Relaxed structures: ZnC4H4O4

In ZnC4H4O4, every O atom was replaced by S or Se. Each began in the structure of ZnC4H4O4, and the atoms and the lattice relaxed within its symmetry.

ZnC4H4S4 (C2), relaxed in PBEsol:
{"group": "C2", "cell": {"a": 8.843, "b": 7.326, "c": 7.443, "beta": 118.54}, "sites": [["C", "4c", 0.0832, 0.5197, 0.6004], ["C", "4c", 0.1026, 0.6574, 0.7593], ["H", "4c", 0.1007, 0.3845, 0.6748], ["H", "4c", 0.1941, 0.5351, 0.5715], ["S", "4c", 0.0713, 0.7848, 0.287], ["S", "4c", 0.2088, 0.1736, 0.0233], ["Zn", "2a", 0, 0.961, 0]]}

ZnC4H4Se4 (C2), relaxed in PBEsol:
{"group": "C2", "cell": {"a": 9.362, "b": 7.561, "c": 7.76, "beta": 120.48}, "sites": [["C", "4c", 0.0794, 0.5211, 0.6012], ["C", "4c", 0.0963, 0.6538, 0.7534], ["H", "4c", 0.0949, 0.3894, 0.6721], ["H", "4c", 0.1875, 0.5355, 0.5806], ["Se", "4c", 0.0873, 0.7823, 0.2985], ["Se", "4c", 0.2056, 0.1738, 0.0132], ["Zn", "2a", 0, 0.9592, 0]]}
